Computed properties of AlRhTa2O8 (Imm2)

This crystal was modelled from RhTaO4 (I41md) by replacing 50% of the Rh by Al in an ordered pattern.

We optimised the atoms and lattice with plane-wave PBEsol in VASP, keeping the symmetry. We then ran the hybrid HSE06@PBE (GPAW) and mBJ (VASP) on the result. For comparison we relaxed it with the machine-learned potential MACE-MPA-0.

Computing times, on virtual CPUs of a shared server
Method | k-points | One run
PBEsol (VASP) | 5×5×5 | not given
mBJ (VASP) | 5×5×5 | not given
HSE06@PBE (GPAW) | 3×3×3 | 2.3 min on 4 CPUs
MACE-MPA-0 | n/a | under 1 s on 1 CPU
One run is the wall time to compute the 12-atom cell from scratch, at fixed geometry with those k-points, plus any analysis of its bands, orbitals and charges, which differs between methods.

The HSE06@PBE k-mesh misses a band edge, which was reached by a step of 0.22 eV along the PBEsol bands.

The crystal is orthorhombic, Imm2 (No. 44), with a = 6.549 Å, b = 6.610 Å, c = 5.929 Å. Its sites are O 4d (0, 0.286, 0.759), 4d (0, 0.304, 0.248), 4c (0.195, 0, 0.507), 4c (0.194, 0, 0.999); Al 2a (0, 0, 0.747); Rh 2b (1/2, 0, 0.005); Ta 2a (0, 0, 0.243), 2b (1/2, 0, 0.479). Ta has 6 O at 1.93 to 2.05 Å; Al has 6 O at 1.89 to 1.96 Å; Rh has 6 O at 2.00 to 2.07 Å.

Property | Method and value
Band gap (eV) | PBEsol gives 0.82, HSE06@PBE gives 2.81, mBJ gives 2.25
Formation energy (eV/atom) | PBEsol gives −2.508, MACE-MPA-0 gives −2.574
Volume per atom (Å³) | PBEsol gives 10.70, MACE-MPA-0 gives 11.11
Bulk modulus (GPa) | PBEsol gives 238, MACE-MPA-0 gives 196
Harmonic-mean electron mass (m_e) | PBEsol gives 0.638, mBJ gives 0.776
Shear modulus (GPa) | PBEsol gives 105, MACE-MPA-0 gives 88

In PBEsol the gap is nearly direct; the valence edge is mainly Rh d and O p; the conduction edge is mainly Rh d and Ta d.

At 0 K, PBEsol finds no imaginary vibration at the zone centre. Its PBEsol energy of mixing from RhTaO4 and AlTaO4 in the I41md structure is +8 meV/atom.